Computed properties of Li2InAlSe3S (Cm)

Li2InAlSe3S was derived from Li2InAlSe4 (I-42m) by replacing 25% of the Se by S in an ordered pattern.

Structure relaxed by HSE06 in a DFT program. Relaxed separately: r2SCAN, the machine-learned potential PET-MAD-S 1.6 and r2SCAN+D3(BJ)-ATM.

Computing times, on virtual CPUs of a shared Intel Xeon server
Method | k-points | One run
HSE06 | 3×3×3 | 3.3 min on 1 CPU
r2SCAN | 7×7×7 | 4.1 min on 4 CPUs
r2SCAN+D3(BJ)-ATM | 7×7×7 | 1.9 min on 2 CPUs
PET-MAD-S 1.6 | n/a | under 1 s on 1 CPU
One run is the wall time to compute the 8-atom cell from scratch, at fixed geometry with those k-points, plus any analysis of its bands, orbitals and charges, which differs between methods. Semilocal runs correct the energies, forces and stresses of HSE06 for a coarse k-mesh, and a single run's time leaves them out.

The formation energy's elemental references include the S8 molecule. The HSE06 k-mesh is coarse, which can put its gap about 0.05 eV off.

The crystal is monoclinic (Cm). Its primitive cell in fractional coordinates:
a, b, c = 7.137, 7.171, 7.181 Å; α, β, γ = 133.91°, 133.8°, 66.99°
Li 0.2432 0.7391 0.4739
Li 0.7693 0.2652 0.5261
Al 0.49 0.502 0
S 0.1455 0.616 0
Se 0.3892 0.3886 0.5335
Se 0.6052 0.1386 0
Se 0.8558 0.8551 0.4665
In 0.0018 0.9954 0

Li has 1 S at 2.42 and 3 Se at 2.53 Å; Al has 1 S at 2.27 and 3 Se at 2.40 to 2.41 Å; In has 1 S at 2.50 and 3 Se at 2.59 to 2.61 Å.

Band gap (eV): HSE06 gives 2.57, r2SCAN gives 2.03, r2SCAN+D3(BJ)-ATM gives 2.10
Formation energy (eV/atom): HSE06 gives −1.146, r2SCAN gives −1.189, PET-MAD-S 1.6 gives −1.195, r2SCAN+D3(BJ)-ATM gives −1.197
Volume per atom (Å³): HSE06 gives 23.54, r2SCAN gives 23.54, PET-MAD-S 1.6 gives 23.56, r2SCAN+D3(BJ)-ATM gives 23.15
Bulk modulus (GPa): PET-MAD-S 1.6 gives 40
Harmonic-mean electron mass (m_e): r2SCAN gives 0.242, r2SCAN+D3(BJ)-ATM gives 0.242

In HSE06 the gap is indirect.

At 0 K, HSE06 finds no imaginary vibration at the zone centre.